Relaxed structures: Al2BN3

Films of Al2BN3 with (100) faces were cut to different thicknesses. Each has the bulk's composition, and bare surfaces. Indices refer to the conventional cell of the ordered crystal (Cmc21). The in-plane lattice was held at the bulk's, and all atoms relaxed.

Al2BN3 (Cmc21), relaxed in PBE (VASP):
{"group": "Cmc2_1", "cell": {"a": 8.899, "b": 5.116, "c": 4.68}, "sites": [["Al", "8b", 0.1612, 0.1729, 0.507], ["B", "4a", 0, 0.3463, 0.0034], ["N", "4a", 0, 0.3732, 0.6549], ["N", "8b", 0.1476, 0.1876, 0.1014]]}

The (100) surface of Al2BN3 (Cmc21), 4.5 Å film, relaxed in PBE (VASP):
12
Lattice="4.6801 0 0 0 5.1157 0 0 0 15.8698" pbc="T T F"
N 0.498 1.596 6.584
Al 2.323 1.745 6.595
Al 4.663 3.371 6.595
N 2.838 3.52 6.584
N 3.089 0.642 7.935
B 0.044 0.8 7.935
B 2.384 4.315 7.935
N 0.749 4.473 7.935
N 0.498 1.596 9.286
Al 2.323 1.745 9.274
Al 4.663 3.371 9.274
N 2.838 3.52 9.286

The (100) surface of Al2BN3 (Cmc21), 8.9 Å film, relaxed in PBE (VASP):
24
Lattice="4.6801 0 0 0 5.1157 0 0 0 20.3212" pbc="T T F"
N 0.488 1.6 6.586
Al 2.301 1.756 6.62
Al 4.641 3.359 6.62
N 2.828 3.516 6.586
N 3.078 0.644 7.907
B 0.029 0.791 7.873
B 2.369 4.325 7.873
N 0.738 4.472 7.907
N 0.488 1.6 9.243
N 2.828 3.516 9.243
Al 2.391 1.667 9.38
Al 0.051 3.449 9.38
Al 0.051 0.891 10.941
Al 2.391 4.225 10.941
N 2.828 0.958 11.078
N 0.488 4.157 11.078
B 2.369 1.767 12.448
N 0.738 1.914 12.414
N 3.078 3.201 12.414
B 0.029 3.349 12.448
Al 4.641 0.802 13.701
N 2.828 0.958 13.735
N 0.488 4.157 13.735
Al 2.301 4.314 13.701

The (100) surface of Al2BN3 (Cmc21), 13.4 Å film, relaxed in PBE (VASP):
36
Lattice="4.6801 0 0 0 5.1157 0 0 0 24.7725" pbc="T T F"
N 0.483 1.6 6.588
Al 2.296 1.756 6.62
Al 4.636 3.36 6.62
N 2.823 3.516 6.588
N 3.072 0.644 7.908
B 0.024 0.791 7.876
B 2.364 4.325 7.876
N 0.732 4.471 7.908
N 0.481 1.596 9.246
N 2.821 3.52 9.246
Al 2.385 1.669 9.378
Al 0.045 3.446 9.378
Al 0.044 0.887 10.949
Al 2.384 4.229 10.949
N 2.826 0.956 11.075
N 0.486 4.159 11.075
B 2.366 1.772 12.386
N 0.736 1.911 12.386
N 3.076 3.205 12.386
B 0.026 3.344 12.386
N 2.826 0.956 13.698
N 0.486 4.159 13.698
Al 0.044 0.887 13.823
Al 2.384 4.229 13.823
Al 2.385 1.669 15.395
Al 0.045 3.446 15.395
N 0.481 1.596 15.527
N 2.821 3.52 15.527
N 3.072 0.644 16.865
B 0.024 0.791 16.896
B 2.364 4.325 16.896
N 0.732 4.471 16.865
N 0.483 1.6 18.185
Al 2.296 1.756 18.153
Al 4.636 3.36 18.153
N 2.823 3.516 18.185
